Computed properties of CuCr2IO6 (R3)

CuCr2IO6 was modelled from AgNi2IO6 (R3) by replacing Ag by Cu, then replacing Ni by Cr.

Structure relaxed by r2SCAN in our DFT code. Also run on that structure: the hybrid HSE06 (our DFT code). Relaxed separately: PBEsol (our DFT code).

Computing times, on virtual CPUs of a shared Intel Xeon server
Method | k-points | One run
r2SCAN (our DFT code) | 7×7×7 | 2.8 min on 4 CPUs
r2SCAN (VASP) | 7×7×7 | not given
PBEsol (our DFT code) | 7×7×7 | 2.4 min on 2 CPUs
HISS (our DFT code) | 4×4×4 | 2.5 min on 2 CPUs
HSE06 (our DFT code) | 7×7×7 | 5.2 min on 8 CPUs
HSE06 (VASP) | 4×4×4 | not given
PBEsol+DMFT (w2dynamics) | 8×8×8 | not given
One run is the wall time to compute the 10-atom cell from scratch, at fixed geometry with those k-points, plus any analysis of its bands, orbitals and charges, which differs between methods. DMFT's k-points and times are for primitive cells, which can have fewer atoms, and one run covers its bands and all the iterations of its loop.

Spin-orbit coupling is left out of the properties listed below, though the crystal holds I. The formation energy's elemental references include the I2 molecule. Bulk CuCr2IO6 was computed with parallel spins. At its relaxed geometry under PBEsol, the lower of two antiparallel starts ends within 15 meV per magnetic atom, so the true order is left open.

{"space_group": "R3 (No. 146, hexagonal axes)", "abc_angstrom": [5.304, 5.304, 13.374], "angles": [90, 90, 120], "sites": [["O", "9b", 0.3272, 0.0524, 0.1298], ["O", "9b", 0.2986, 0.3694, 0.2829], ["Cr", "3a", 0, 0, 0.2125], ["Cr", "3a", 0, 0, 0.7218], ["Cu", "3a", 0, 0, 0.9719], ["I", "3a", 0, 0, 0.5081]]}

Property | r2SCAN | HSE06 | PBEsol
Band gap (eV) | 0.88 | 2.05 | 0.19
Formation energy (eV/atom) | −1.242 | n/a | −1.080
Spin moment per atom (μB) | 0.60 | 0.60 | 0.60
Volume per atom (Å³) | 10.86 | n/a | 10.55
Harmonic-mean electron mass (m_e) | 1.158 | n/a | n/a

In r2SCAN the valence edge is mainly Cu d; the conduction edge is mainly I p, O p and Cr d. The hybrid HISS in our DFT code disagrees on the band gap, giving 2.63 eV. Dynamical mean-field theory (PBEsol+DMFT in w2dynamics; U = 5.7 eV and J = 0.7 eV on Cr d; a static U of 3 eV on I p and 8 eV on O p) describes the paramagnet at 600 K. Such results depend on U and J, and a gap is typically 0.6 eV off. The paramagnet is an insulator, whose states are 3% Cr d just below the gap and 37% just above. It has a gap of about 1.2 eV and unscreened d moments of up to 2.9 μB.

At 0 K, the machine-learned potential CHGNet 0.3.0 finds it unstable, with imaginary vibration at the zone centre (down to 99i cm⁻¹).